Relaxed structures: CuIn

In CuIn, every In atom was replaced by Al, Ga, Sn or Au. Each began in the structure of CuIn, and the atoms and the lattice relaxed within its symmetry.

CuIn (P4/mmm), unstable to distortion according to a learned potential, relaxed in PBE (VASP):
{"group": "P4/mmm", "cell": {"a": 3.097, "c": 3.721}, "sites": [["Cu", "1a", 0, 0, 0], ["In", "1d", 0.5, 0.5, 0.5]]}

CuGa (P4/mmm), relaxed in PBE (VASP):
{"group": "P4/mmm", "cell": {"a": 2.747, "c": 3.746}, "sites": [["Cu", "1a", 0, 0, 0], ["Ga", "1d", 0.5, 0.5, 0.5]]}

CuSn (P4/mmm), unstable to distortion according to a learned potential, relaxed in PBE (VASP):
{"group": "P4/mmm", "cell": {"a": 3.194, "c": 3.74}, "sites": [["Cu", "1a", 0, 0, 0], ["Sn", "1d", 0.5, 0.5, 0.5]]}

CuAu (P4/mmm), held on the lattice of CuIn, relaxed in PBE (VASP):
{"group": "P4/mmm", "cell": {"a": 3.097, "c": 3.721}, "sites": [["Au", "1d", 0.5, 0.5, 0.5], ["Cu", "1a", 0, 0, 0]]}
